Crystal record: YCuInGa4 (P4/mmm)

YCuInGa4 was modelled from YIrInGa4 (P4/mmm) by replacing Ir by Cu.

Our DFT code relaxed the cell in r2SCAN, with our DFT code's soft PAW datasets, plane waves to 500 eV, Gaussian smearing of 0.1 eV. A copy was also relaxed with PBEsol (our DFT code) and the machine-learned potential SevenNet-0.

Computing times, on virtual CPUs of a shared AMD EPYC server
Method | k-points | One run
r2SCAN (our DFT code) | 8×8×5 | 45 s on 1 CPU
PBEsol (our DFT code) | 8×8×5 | 28 s on 1 CPU
MS1 (VASP) | 8×8×5 | not given
MS2 (VASP) | 8×8×5 | not given
HSE06 (our DFT code) | 7×7×4 | 39 s on 4 CPUs
HSE03+SOC (our DFT code) | 7×7×4 | 1.7 min on 12 CPUs
SevenNet-0 | n/a | under 1 s on 1 CPU
One run is the wall time to compute the 7-atom cell from scratch, at fixed geometry with those k-points, plus any analysis of its bands, orbitals and charges, which differs between methods.

The density of states is a broadened average over interpolated bands, and can be 20% or more from the value at the Fermi level itself.

data_YCuInGa4
_symmetry_space_group_name_H-M 'P4/mmm'
_symmetry_Int_Tables_number 123
_cell_length_a 4.442
_cell_length_b 4.442
_cell_length_c 6.708
_cell_angle_alpha 90
_cell_angle_beta 90
_cell_angle_gamma 90
loop_
_atom_site_label
_atom_site_fract_x
_atom_site_fract_y
_atom_site_fract_z
Ga1 0 0.5 0.3074
Y1 0 0 0
In1 0.5 0.5 0
Cu1 0 0 0.5

Property | r2SCAN | PBEsol | SevenNet-0
Formation energy (eV/atom) | −0.323 | −0.332 | −0.342
Volume per atom (Å³) | 18.91 | 18.49 | 19.31
Bulk modulus (GPa) | n/a | 78 | 59
Density of states at E_F (states/eV per atom) | 0.36 | 0.39 | n/a
Shear modulus (GPa) | n/a | 30 | 11
Debye temperature from elasticity (K) | n/a | 262 | 163
Highest phonon at Γ (cm⁻¹) | n/a | 208 | 177

It has no band gap in r2SCAN. It has none in HSE06 or HSE03+SOC either.

At 0 K, PBEsol in the program VASP finds no imaginary vibration at the zone centre, though SevenNet-0 finds it unstable, with imaginary vibration in a supercell of 56 atoms (down to 32i cm⁻¹).